Relaxed structures: InGa6Sb7

In InGa6Sb7, every Ga atom was replaced by B or Al. Each began in the structure of InGa6Sb7, and the atoms and the lattice relaxed within its symmetry.

InGa6Sb7 (R3m), relaxed in RPBE (SIESTA):
{"group": "R3m", "cell": {"a": 4.518, "c": 77.398}, "sites": [["Ga", "3a", 0, 0, 0.0011], ["Ga", "3a", 0, 0, 0.1419], ["Ga", "3a", 0, 0, 0.2875], ["Ga", "3a", 0, 0, 0.4283], ["Ga", "3a", 0, 0, 0.7147], ["Ga", "3a", 0, 0, 0.8554], ["In", "3a", 0, 0, 0.5711], ["Sb", "3a", 0, 0, 0.1064], ["Sb", "3a", 0, 0, 0.2522], ["Sb", "3a", 0, 0, 0.3929], ["Sb", "3a", 0, 0, 0.5336], ["Sb", "3a", 0, 0, 0.6793], ["Sb", "3a", 0, 0, 0.82], ["Sb", "3a", 0, 0, 0.9656]]}

InB6Sb7 (R3m), unstable to distortion according to a learned potential, relaxed in RPBE (SIESTA):
{"group": "R3m", "cell": {"a": 3.738, "c": 76.079}, "sites": [["B", "3a", 0, 0, 0.1602], ["B", "3a", 0, 0, 0.2824], ["B", "3a", 0, 0, 0.575], ["B", "3a", 0, 0, 0.6974], ["B", "3a", 0, 0, 0.8676], ["B", "3a", 0, 0, 0.9897], ["In", "3a", 0, 0, 0.4409], ["Sb", "3a", 0, 0, 0.0202], ["Sb", "3a", 0, 0, 0.1904], ["Sb", "3a", 0, 0, 0.3128], ["Sb", "3a", 0, 0, 0.4824], ["Sb", "3a", 0, 0, 0.6054], ["Sb", "3a", 0, 0, 0.7276], ["Sb", "3a", 0, 0, 0.8979]]}

InAl6Sb7 (R3m), relaxed in RPBE (SIESTA):
{"group": "R3m", "cell": {"a": 4.49, "c": 77.002}, "sites": [["Al", "3a", 0, 0, 0.0011], ["Al", "3a", 0, 0, 0.1418], ["Al", "3a", 0, 0, 0.2875], ["Al", "3a", 0, 0, 0.4282], ["Al", "3a", 0, 0, 0.7147], ["Al", "3a", 0, 0, 0.8554], ["In", "3a", 0, 0, 0.5711], ["Sb", "3a", 0, 0, 0.1064], ["Sb", "3a", 0, 0, 0.2524], ["Sb", "3a", 0, 0, 0.3929], ["Sb", "3a", 0, 0, 0.5335], ["Sb", "3a", 0, 0, 0.6793], ["Sb", "3a", 0, 0, 0.82], ["Sb", "3a", 0, 0, 0.9657]]}

InAl6Sb7 (R3m), held on the lattice of InGa6Sb7, relaxed in PBE (VASP):
{"group": "R3m", "cell": {"a": 4.443, "c": 76.075}, "sites": [["Al", "3a", 0, 0, 0.001], ["Al", "3a", 0, 0, 0.1419], ["Al", "3a", 0, 0, 0.2874], ["Al", "3a", 0, 0, 0.4283], ["Al", "3a", 0, 0, 0.7147], ["Al", "3a", 0, 0, 0.8556], ["In", "3a", 0, 0, 0.5711], ["Sb", "3a", 0, 0, 0.1065], ["Sb", "3a", 0, 0, 0.2522], ["Sb", "3a", 0, 0, 0.3928], ["Sb", "3a", 0, 0, 0.5336], ["Sb", "3a", 0, 0, 0.6792], ["Sb", "3a", 0, 0, 0.8201], ["Sb", "3a", 0, 0, 0.9656]]}

InAl6Sb7 (R3m), held on the lattice of InGa6Sb7, relaxed in RPBE (SIESTA):
{"group": "R3m", "cell": {"a": 4.519, "c": 77.397}, "sites": [["Al", "3a", 0, 0, 0.0011], ["Al", "3a", 0, 0, 0.1418], ["Al", "3a", 0, 0, 0.2875], ["Al", "3a", 0, 0, 0.4282], ["Al", "3a", 0, 0, 0.7147], ["Al", "3a", 0, 0, 0.8554], ["In", "3a", 0, 0, 0.5712], ["Sb", "3a", 0, 0, 0.1064], ["Sb", "3a", 0, 0, 0.2523], ["Sb", "3a", 0, 0, 0.3928], ["Sb", "3a", 0, 0, 0.5335], ["Sb", "3a", 0, 0, 0.6793], ["Sb", "3a", 0, 0, 0.82], ["Sb", "3a", 0, 0, 0.9657]]}
